Ti3Ir2NiZn3 (P-62m)

Ti3Ir2NiZn3 was derived from Ti3Ir2NiAl3 (P-62m) by replacing Al by Zn.

Our DFT code relaxed the cell in r2SCAN, with our DFT code's soft PAW datasets, plane waves to 500 eV, Gaussian smearing of 0.1 eV. A copy was also relaxed with PBEsol (our DFT code).

Computing times, on virtual CPUs of a shared AMD EPYC server
Method | k-points | One run
r2SCAN (our DFT code) | 5×5×11 | 49 s on 1 CPU
PBEsol (our DFT code) | 5×5×11 | 30 s on 1 CPU
r2SCAN+rVV10 (VASP) | 5×5×11 | not given
HSE06 (our DFT code) | 5×5×10 | 74 s on 6 CPUs
One run is the wall time to compute the 9-atom cell from scratch, at fixed geometry with those k-points, plus any analysis of its bands, orbitals and charges, which differs between methods.

The properties listed below are for a state with no moment on Ni. The resistivity is only the part that phonons cause in a perfect, ordered crystal, by the Boltzmann equation with harmonic phonons and no thermal expansion. In tests, half of 74 compounds measured 1.1 to 2 times r2SCAN's value, or 1.2 to 2.1 times PBEsol's, in part from their defects. A quarter measured more, carbides often several times as much, and a few about a third less than was computed. Spin-orbit coupling is left out, and can matter with Ir: in tests with Ta, W, Re, Ir and Pt, leaving it out put the resistivity 4 to 36% low. With a mean free path under about 3 nm a real metal's resistivity begins to saturate. That is left out, and may be why PBEsol puts titanium's and vanadium's about 25% high. Vanadium's is 60% high in r2SCAN, which makes its coupling too strong. The mean over directions is the inverse of the mean conductivity, and is near a polycrystal's value.

The crystal is hexagonal, P-62m (No. 189), with a = 7.147 Å, c = 2.926 Å. Its sites are Zn 3g (0, 0.2703, 1/2); Ti 3f (0, 0.6112, 0); Ni 1a (0, 0, 0); Ir 2d (1/3, 2/3, 1/2).

At 0 K, r2SCAN finds no imaginary vibration in a supercell of 144 atoms.

Property | r2SCAN | PBEsol
Formation energy (eV/atom) | −0.576 | −0.528
Volume per atom (Å³) | 14.38 | 14.13
Resistivity from phonons at 300 K (mean over directions), in μΩ cm | 123 | 115
Bulk modulus (GPa) | n/a | 176

It has no band gap in r2SCAN. It has none in HSE06 either. The machine-learned potential MACE-MPA-0 disagrees on the bulk modulus, giving 122 GPa.